Relaxed structures: HfZrSn2S8

Biaxial strain was applied to HfZrSn2S8 in the (001) plane. Positive strain is tensile. Indices refer to the conventional cell of the ordered crystal (Pm). The atoms and the rest of the lattice relaxed, so that the only stress is the imposed one.

HfZrSn2S8 (Pm), -2% biaxial strain in the (001) plane, relaxed in PBE+D3(BJ):
{"group": "Pm", "cell": {"a": 8.381, "b": 3.568, "c": 8.817, "beta": 95.21}, "sites": [["Hf", "1a", 0.005, 0, 0.0099], ["S", "1a", 0.0305, 0, 0.7157], ["S", "1a", 0.4646, 0, 0.7927], ["S", "1a", 0.5306, 0, 0.2072], ["S", "1a", 0.9616, 0, 0.2879], ["S", "1b", 0.2163, 0.5, 0.0435], ["S", "1b", 0.2862, 0.5, 0.4597], ["S", "1b", 0.7201, 0.5, 0.5355], ["S", "1b", 0.7903, 0.5, 0.9582], ["Sn", "1a", 0.5044, 0, 0.5038], ["Sn", "1b", 0.2468, 0.5, 0.7487], ["Zr", "1b", 0.7437, 0.5, 0.2373]]}

HfZrSn2S8 (Pm), -1% biaxial strain in the (001) plane, relaxed in PBE+D3(BJ):
{"group": "Pm", "cell": {"a": 8.467, "b": 3.604, "c": 8.719, "beta": 95.26}, "sites": [["Hf", "1a", 0.0049, 0, 0.0101], ["S", "1a", 0.0336, 0, 0.7137], ["S", "1a", 0.462, 0, 0.7947], ["S", "1a", 0.5337, 0, 0.2048], ["S", "1a", 0.958, 0, 0.29], ["S", "1b", 0.2132, 0.5, 0.0459], ["S", "1b", 0.2889, 0.5, 0.4578], ["S", "1b", 0.7171, 0.5, 0.5375], ["S", "1b", 0.7937, 0.5, 0.9559], ["Sn", "1a", 0.5043, 0, 0.5036], ["Sn", "1b", 0.247, 0.5, 0.749], ["Zr", "1b", 0.7437, 0.5, 0.237]]}

HfZrSn2S8 (Pm), +1% biaxial strain in the (001) plane, relaxed in PBE+D3(BJ):
{"group": "Pm", "cell": {"a": 8.583, "b": 3.677, "c": 8.638, "beta": 94.86}, "sites": [["Hf", "1a", 0.0107, 0, 0.0053], ["S", "1a", 0.2017, 0, 0.5392], ["S", "1a", 0.2926, 0, 0.9506], ["S", "1a", 0.7118, 0, 0.04], ["S", "1a", 0.7966, 0, 0.4571], ["S", "1b", 0.0491, 0.5, 0.2077], ["S", "1b", 0.456, 0.5, 0.2938], ["S", "1b", 0.5393, 0.5, 0.7106], ["S", "1b", 0.9533, 0.5, 0.8011], ["Sn", "1a", 0.5028, 0, 0.5035], ["Sn", "1b", 0.7498, 0.5, 0.2477], ["Zr", "1b", 0.2363, 0.5, 0.7433]]}

HfZrSn2S8 (Pm), +2% biaxial strain in the (001) plane, relaxed in PBE+D3(BJ):
{"group": "Pm", "cell": {"a": 8.523, "b": 3.713, "c": 8.724, "beta": 94.54}, "sites": [["Hf", "1a", 0.0109, 0, 0.0054], ["S", "1a", 0.2005, 0, 0.542], ["S", "1a", 0.2936, 0, 0.9469], ["S", "1a", 0.711, 0, 0.0432], ["S", "1a", 0.7973, 0, 0.4547], ["S", "1b", 0.0503, 0.5, 0.2049], ["S", "1b", 0.4553, 0.5, 0.2963], ["S", "1b", 0.5401, 0.5, 0.7074], ["S", "1b", 0.9523, 0.5, 0.8048], ["Sn", "1a", 0.5024, 0, 0.5032], ["Sn", "1b", 0.7502, 0.5, 0.248], ["Zr", "1b", 0.2361, 0.5, 0.7432]]}

HfZrSn2S8 (Pm), +2% biaxial strain in the (001) plane, other dimensions held, relaxed in PBE+D3(BJ):
{"group": "Pm", "cell": {"a": 8.646, "b": 3.713, "c": 8.724, "beta": 95.23}, "sites": [["Hf", "1a", 0.0115, 0, 0.0056], ["S", "1a", 0.2034, 0, 0.5416], ["S", "1a", 0.2908, 0, 0.9484], ["S", "1a", 0.7138, 0, 0.0424], ["S", "1a", 0.7954, 0, 0.4553], ["S", "1b", 0.0476, 0.5, 0.2055], ["S", "1b", 0.4575, 0.5, 0.2955], ["S", "1b", 0.5372, 0.5, 0.7081], ["S", "1b", 0.9548, 0.5, 0.8034], ["Sn", "1a", 0.5031, 0, 0.5033], ["Sn", "1b", 0.7498, 0.5, 0.2479], ["Zr", "1b", 0.2351, 0.5, 0.7431]]}
